Relaxed structures: NbW6Mo

One point defect at a time was put into NbW6Mo: Mo vacancy; Mo-on-W antisite (site 3 of 3). The perfect cell has 32 atoms. Its lattice was held, and the atoms relaxed.

NbW6Mo (P4/mmm), relaxed in r2SCAN+D3(BJ)+SOC:
{"group": "P4/mmm", "cell": {"a": 4.479, "c": 6.346}, "sites": [["Mo", "1d", 0.5, 0.5, 0.5], ["Nb", "1a", 0, 0, 0], ["W", "1b", 0, 0, 0.5], ["W", "1c", 0.5, 0.5, 0], ["W", "4i", 0, 0.5, 0.2524]]}

A neutral Mo vacancy in NbW6Mo (P4/mmm), 32-atom cell, relaxed in r2SCAN:
{"group": "I4/mmm", "cell": {"a": 8.985, "c": 12.747}, "sites": [["Mo", "2a", 0, 0, 0], ["Mo", "4c", 0, 0.5, 0], ["Nb", "8f", 0.25, 0.25, 0.25], ["W", "4d", 0, 0.5, 0.25], ["W", "4e", 0, 0, 0.2521], ["W", "8h", 0.2483, 0.2483, 0.5], ["W", "16n", 0, 0.2476, 0.3775], ["W", "16n", 0, 0.2501, 0.1237]]}

A neutral Mo vacancy in NbW6Mo (P4/mmm), 32-atom cell, relaxed in PBEsol:
{"group": "I4/mmm", "cell": {"a": 8.938, "c": 12.676}, "sites": [["Mo", "2a", 0, 0, 0], ["Mo", "4c", 0, 0.5, 0], ["Nb", "8f", 0.25, 0.25, 0.25], ["W", "4d", 0, 0.5, 0.25], ["W", "4e", 0, 0, 0.2521], ["W", "8h", 0.2484, 0.2484, 0.5], ["W", "16n", 0, 0.2477, 0.3773], ["W", "16n", 0, 0.2499, 0.1238]]}

A neutral Mo vacancy in NbW6Mo (P4/mmm), 32-atom cell, relaxed in r2SCAN+D3(BJ)+SOC:
{"group": "I4/mmm", "cell": {"a": 8.957, "c": 12.692}, "sites": [["Mo", "2a", 0, 0, 0], ["Mo", "4c", 0, 0.5, 0], ["Nb", "8f", 0.25, 0.25, 0.25], ["W", "4d", 0, 0.5, 0.25], ["W", "4e", 0, 0, 0.2518], ["W", "8h", 0.2486, 0.2486, 0.5], ["W", "16n", 0, 0.2471, 0.3777], ["W", "16n", 0, 0.2502, 0.1238]]}

A neutral Mo-on-W antisite (site 3 of 3) in NbW6Mo (P4/mmm), 32-atom cell, relaxed in r2SCAN:
32
Lattice="0 8.9852 0 -8.9852 0 0 -4.4926 4.4926 6.3733" pbc="T T T"
Nb -8.985 0.006 0.004
Nb -4.493 0 0
W -6.74 2.246 0
W -2.246 2.246 0
Nb -8.985 4.487 0.004
Nb -4.493 4.492 0
W -6.74 6.739 0
W -2.245 6.739 0
Mo -8.985 2.246 1.605
W -4.493 2.246 1.608
W -6.737 4.494 1.61
W -2.248 4.494 1.61
W -8.985 6.739 1.609
W -4.493 6.739 1.608
W -6.737 8.984 1.61
W -2.248 8.984 1.61
Mo -6.74 2.246 3.185
Mo -2.245 2.246 3.185
W -8.985 4.491 3.185
W -4.493 4.492 3.187
Mo -6.739 6.739 3.187
Mo -2.246 6.739 3.187
W -8.985 8.987 3.185
W -4.493 8.986 3.187
W -11.231 4.493 4.765
W -6.739 4.493 4.765
W -8.985 6.739 4.764
W -4.493 6.739 4.761
W -11.231 8.985 4.765
W -6.739 8.985 4.765
W -8.985 11.231 4.765
W -4.493 11.231 4.765

A neutral Mo-on-W antisite (site 3 of 3) in NbW6Mo (P4/mmm), 32-atom cell, relaxed in PBEsol:
32
Lattice="0 8.9385 0 -8.9385 0 0 -4.4692 4.4692 6.3382" pbc="T T T"
Nb -8.938 0.006 0.004
Nb -4.469 0 0
W -6.705 2.235 0.001
W -2.234 2.235 0.001
Nb -8.938 4.464 0.004
Nb -4.469 4.469 0
W -6.705 6.704 0
W -2.233 6.704 0
Mo -8.938 2.235 1.595
W -4.469 2.235 1.598
W -6.703 4.47 1.599
W -2.236 4.47 1.599
W -8.938 6.704 1.598
W -4.469 6.704 1.598
W -6.703 8.938 1.599
W -2.236 8.938 1.599
Mo -6.706 2.235 3.168
Mo -2.233 2.235 3.168
W -8.938 4.467 3.167
W -4.469 4.469 3.17
Mo -6.704 6.704 3.169
Mo -2.234 6.704 3.169
W -8.938 8.941 3.167
W -4.469 8.939 3.17
W -11.173 4.469 4.74
W -6.704 4.469 4.74
W -8.938 6.704 4.74
W -4.469 6.704 4.737
W -11.173 8.938 4.74
W -6.704 8.938 4.74
W -8.938 11.173 4.74
W -4.469 11.173 4.741

A neutral Mo-on-W antisite (site 3 of 3) in NbW6Mo (P4/mmm), 32-atom cell, relaxed in r2SCAN+D3(BJ)+SOC:
32
Lattice="0 8.9572 0 -8.9572 0 0 -4.4786 4.4786 6.3461" pbc="T T T"
Nb -8.957 0.006 0.004
Nb -4.479 0 -0.001
W -6.719 2.239 0.001
W -2.238 2.239 0.001
Nb -8.957 4.472 0.004
Nb -4.479 4.478 -0.001
W -6.719 6.718 -0.001
W -2.238 6.718 -0.001
Mo -8.957 2.239 1.598
W -4.479 2.239 1.602
W -6.716 4.48 1.603
W -2.241 4.48 1.603
W -8.957 6.718 1.602
W -4.479 6.718 1.601
W -6.716 8.956 1.603
W -2.241 8.956 1.603
Mo -6.72 2.239 3.171
Mo -2.237 2.239 3.171
W -8.957 4.476 3.171
W -4.479 4.478 3.174
Mo -6.718 6.718 3.173
Mo -2.239 6.718 3.173
W -8.957 8.96 3.171
W -4.479 8.958 3.174
W -11.196 4.479 4.744
W -6.718 4.479 4.744
W -8.957 6.718 4.744
W -4.479 6.718 4.74
W -11.196 8.957 4.744
W -6.718 8.957 4.744
W -8.957 11.196 4.745
W -4.479 11.196 4.745
